Sc3PtGaAl2SnGe (Ima2)

Sc3PtGaAl2SnGe was derived from Sc3RhGaAl2Ge2 (Amm2) by replacing 50% of the Ge by Sn in an ordered pattern, then rearranging the Sn and Ge atoms into a pattern of space group Ima2, then replacing Rh by Pt.

The geometry is from r2SCAN (our DFT code, 500 eV cutoff) under symmetry constraints. Values from the hybrid HSE06 (our DFT code), PBEsol (our DFT code) and the machine-learned potential PET-OMat-S follow a separate relaxation.

Computing times, on virtual CPUs of a shared AMD EPYC server
Method | k-points | One run
r2SCAN (our DFT code) | 5×5×5 | 2.3 min on 1 CPU
r2SCAN (GPAW) | 5×5×5 | not given
PBEsol (our DFT code) | 5×5×5 | 91 s on 1 CPU
MS-PBEl (VASP) | 5×5×5 | not given
r2SCAN (our DFT code, second run) | 5×5×5 | 94 s on 1 CPU
HSE06 (our DFT code) | 5×5×5 | 84 s on 12 CPUs
PET-OMat-S | n/a | under 1 s on 1 CPU
One run is the wall time to compute the 18-atom cell from scratch, at fixed geometry with those k-points, plus any analysis of its bands, orbitals and charges, which differs between methods.

HSE06 tends to make a metal's bands too wide and its moments too large, so a GGA is often nearer to measurement. The density of states is a broadened average over interpolated bands, and can be 20% or more from the value at the Fermi level itself.

Formation energy (eV/atom): r2SCAN gives −0.847, HSE06 gives −0.874, PBEsol gives −0.820, PET-OMat-S gives −0.784
Volume per atom (Å³): r2SCAN gives 18.50, HSE06 gives 18.48, PBEsol gives 18.14, PET-OMat-S gives 18.97
Bulk modulus (GPa): PET-OMat-S gives 90
Density of states within 0.4 eV of E_F (states/eV per atom): r2SCAN gives 0.43, HSE06 gives 0.34, PBEsol gives 0.48

It has no band gap in r2SCAN. It has none in HSE06 either.

At 0 K, PET-OMat-S finds no imaginary vibration in a supercell of 36 atoms.

{"space_group": "Ima2 (No. 46)", "abc_angstrom": [8.231, 11.82, 6.846], "angles": [90, 90, 90], "sites": [["Al", "4b", 0.25, 0.3805, 0.2046], ["Al", "4b", 0.25, 0.6109, 0.205], ["Sc", "4a", 0, 0, 0.9984], ["Sc", "8c", 0.017, 0.2031, 0.3811], ["Ga", "4b", 0.25, 0.0079, 0.35], ["Sn", "4b", 0.75, 0.1707, 0.0888], ["Ge", "4b", 0.25, 0.1671, 0.0801], ["Pt", "4a", 0, 0, 0.5926]]}